Fe2OSeI2 (P4mm)

This crystal was built from Cr2OSBr2 (Pmm2; itself made from CrSBr by substitution) by replacing S by Se, then replacing Br by I, then replacing Cr by Fe.

Method
Structure relaxed by rev-vdW-DF2 in the program VASP.

Computing times, on virtual CPUs of a shared server
Method | k-points | One run
rev-vdW-DF2 (VASP) | 10×7×4 | 2.2 min on 6 CPUs
One run is the wall time to compute the 6-atom cell from scratch, at fixed geometry with those k-points, plus any analysis of its bands, orbitals and charges, which differs between methods.

An atom moved by 1.1 Å as the cell relaxed, so its bonds may not be those that it was built with. The cell's proportions changed by 36% as it relaxed. A machine-learned potential finds that this structure, once disturbed, distorts and gains at least 101 meV per atom. The density of states is a broadened average over interpolated bands, and can be 20% or more from the value at the Fermi level itself. rev-vdW-DF2 often misses the gap of magnetic compounds like this one. The formation energy's elemental references include the I2 molecule. The spins were started parallel, and another order may lie lower.

Properties
Method | Formation energy (eV/atom) | Spin moment per atom (μB) | Volume per atom (Å³) | Density of states at E_F (states/eV per atom)
rev-vdW-DF2 | −0.542 | 0.67 | 20.72 | 0.93

It has no band gap in rev-vdW-DF2, and the states at the Fermi level are mainly Fe d and I p. Local-orbital LDA in the program CP2K has no result, as it didn't converge within the allowed steps.

Structure
Tetragonal, P4mm (No. 99), with a = 3.820 Å, c = 8.518 Å
O 1a (0, 0, 0.071)
Se 1b (1/2, 1/2, 0.877)
Fe 2c (0, 1/2, 0.065)
I 1a (0, 0, 0.619), 1b (1/2, 1/2, 0.301)